Crystal record: Mg2Hg4S2Te3Se (Cm)

Mg2Hg4S2Te3Se was derived from PbCd2STe2 (P3m1; itself made from CdTe by substitution) by replacing Cd by Hg, then replacing Pb by Mg, then replacing 25% of the Te by Se in an ordered pattern.

Method
VASP relaxed the cell in PBEsol, with PBE PAW potentials (Mg, S, Se, Te, Hg), a 450 eV cutoff, Gaussian smearing of 0.02 eV. That geometry also served for the hybrid HSE06 (VASP). A copy was also relaxed with the machine-learned potential MACE-MPA-0.

Computing times, on virtual CPUs of a shared Intel Xeon server
Method | k-points | One run
PBEsol (VASP) | 5×5×5 | 3.6 min on 2 CPUs
HSE06 (VASP) | 3×3×3 | 5.4 min on 16 CPUs
MACE-MPA-0 | n/a | under 1 s on 1 CPU
One run is the wall time to compute the 12-atom cell from scratch, at fixed geometry with those k-points, plus any analysis of its bands, orbitals and charges, which differs between methods.

Spin-orbit coupling is left out of the properties listed below, though the crystal holds Hg and Te. The formation energy's elemental references include the S8 molecule.

Structure
The crystal is monoclinic, Cm (No. 8), with a = 22.613 Å, b = 4.387 Å, c = 7.568 Å, β = 109.4°. Its sites are S 2a (0.5324, 0, 0.863), 2a (0.0341, 0, 0.368); Hg 2a (0.6517, 0, 0.985), 2a (0.1547, 0, 0.488), 2a (0.3362, 0, 0.015), 2a (0.8395, 0, 0.497); Se 2a (0.3840, 0, 0.384); Te 2a (0.8840, 0, 0.885), 2a (0.2053, 0, 0.875), 2a (0.7073, 0, 0.371); Mg 2a (0.0145, 0, 0.015), 2a (0.5064, 0, 0.504).

Stability
At 0 K, MACE-MPA-0 finds no imaginary vibration in a supercell of 24 atoms.

Properties
Method | Band gap (eV) | Formation energy (eV/atom) | Volume per atom (Å³) | Bulk modulus (GPa)
PBEsol | 0.00 | −0.481 | 29.51 | n/a
HSE06 | 0.48 | n/a | n/a | n/a
MACE-MPA-0 | n/a | −0.492 | 31.36 | 37

It has no band gap in PBEsol.